Relaxed structures: CaHfAg2Sb4

One point defect at a time was put into CaHfAg2Sb4: Sb vacancy (next to 2 Ca, 2 Hf and 6 Sb); Ca interstitial; Sb interstitial. The perfect cell has 32 atoms. Its lattice was held, and the atoms relaxed.

CaHfAg2Sb4 (P4mm), relaxed in PBEsol:
{"group": "P4mm", "cell": {"a": 4.252, "c": 10.12}, "sites": [["Ag", "2c", 0, 0.5, 0.0064], ["Ca", "1b", 0.5, 0.5, 0.7383], ["Hf", "1a", 0, 0, 0.2658], ["Sb", "1a", 0, 0, 0.8222], ["Sb", "1b", 0.5, 0.5, 0.1936], ["Sb", "2c", 0, 0.5, 0.4837]]}

A neutral Sb vacancy (next to 2 Ca, 2 Hf and 6 Sb) in CaHfAg2Sb4 (P4mm), 32-atom cell, relaxed in PBEsol:
{"group": "Imm2", "cell": {"a": 8.503, "b": 8.503, "c": 20.24}, "sites": [["Ag", "2a", 0, 0, 0.2472], ["Ag", "2a", 0, 0, 0.7486], ["Ag", "2b", 0, 0.5, 0.2468], ["Ag", "2b", 0, 0.5, 0.7421], ["Ag", "8e", 0.2465, 0.2492, 0.746], ["Ca", "4d", 0, 0.25, 0.3812], ["Ca", "4d", 0, 0.25, 0.8819], ["Hf", "4c", 0.2326, 0.5, 0.1211], ["Hf", "4c", 0.2459, 0, 0.116], ["Sb", "2a", 0, 0, 0.006], ["Sb", "2b", 0, 0.5, 0.0071], ["Sb", "2b", 0, 0.5, 0.5096], ["Sb", "4c", 0.2479, 0.5, 0.3392], ["Sb", "4c", 0.2482, 0.5, 0.8372], ["Sb", "4d", 0, 0.2401, 0.6495], ["Sb", "4d", 0, 0.2457, 0.1531], ["Sb", "8e", 0.2383, 0.2343, 0.5105]]}

A neutral Ca interstitial in CaHfAg2Sb4 (P4mm), 32-atom cell, relaxed in PBEsol:
33
Lattice="0 8.5034 0 -8.5034 0 0 4.2517 4.2517 10.1199" pbc="T T T"
Ag -8.497 6.378 0
Ag -0.012 2.126 0.485
Sb -4.251 4.21 1.627
Sb -4.251 8.545 1.627
Sb 0.001 4.415 1.969
Sb 0.001 8.34 1.969
Ca -6.108 6.378 2.468
Ca -2.395 6.378 2.473
Ca -6.329 2.126 2.558
Ca -2.174 2.126 2.568
Ca 0.002 6.378 4.43
Sb -4.251 2.126 4.945
Sb 0.003 2.126 4.887
Sb -2.105 4.266 5.184
Sb 2.106 4.266 5.176
Sb -4.252 6.378 5.185
Sb -2.105 8.489 5.184
Sb 2.106 8.489 5.176
Hf -4.256 4.058 7.24
Hf -4.256 8.697 7.24
Hf 0.014 3.684 7.307
Sb -0.038 6.378 7.34
Hf 0.014 9.071 7.307
Sb -2.249 10.629 8.151
Sb 2.26 10.629 8.161
Sb -2.756 6.378 8.299
Sb 2.715 6.378 8.286
Ag 0.003 10.629 9.95
Ag -2.215 4.242 10.041
Ag 2.222 4.242 10.045
Ag 0.028 6.378 10.02
Ag -2.215 8.513 10.041
Ag 2.222 8.513 10.045

A neutral Sb interstitial in CaHfAg2Sb4 (P4mm), 32-atom cell, relaxed in PBEsol:
33
Lattice="0 8.5034 0 -8.5034 0 0 4.2517 4.2517 10.1199" pbc="T T T"
Ag -4.246 2.262 0.092
Ag -6.225 4.241 0.09
Ag -2.267 4.241 0.09
Ag -4.246 6.222 0.09
Sb 0.005 8.489 0.174
Sb -4.246 4.242 2.042
Sb 0.005 4.239 2.121
Sb -4.246 8.492 2.122
Ca -6.364 2.123 2.744
Ca -2.129 2.123 2.744
Ca -6.367 6.361 2.742
Ca -2.126 6.361 2.742
Sb 0.005 8.495 2.862
Sb -2.137 4.242 5.253
Sb 2.147 4.242 5.253
Sb -4.246 6.351 5.251
Sb -4.246 10.636 5.254
Sb 0.005 6.359 5.354
Sb -2.129 8.493 5.355
Sb 2.14 8.493 5.355
Sb 0.005 10.628 5.355
Hf -4.246 4.244 7.391
Hf 0.005 4.24 7.433
Hf -4.246 8.491 7.433
Hf 0.005 8.493 7.555
Sb -2.084 6.403 8.176
Sb 2.095 6.403 8.176
Sb -2.085 10.583 8.177
Sb 2.096 10.583 8.177
Ag -1.546 4.242 9.976
Ag 1.556 4.242 9.976
Ag -4.246 6.939 9.976
Ag -4.246 10.04 9.975
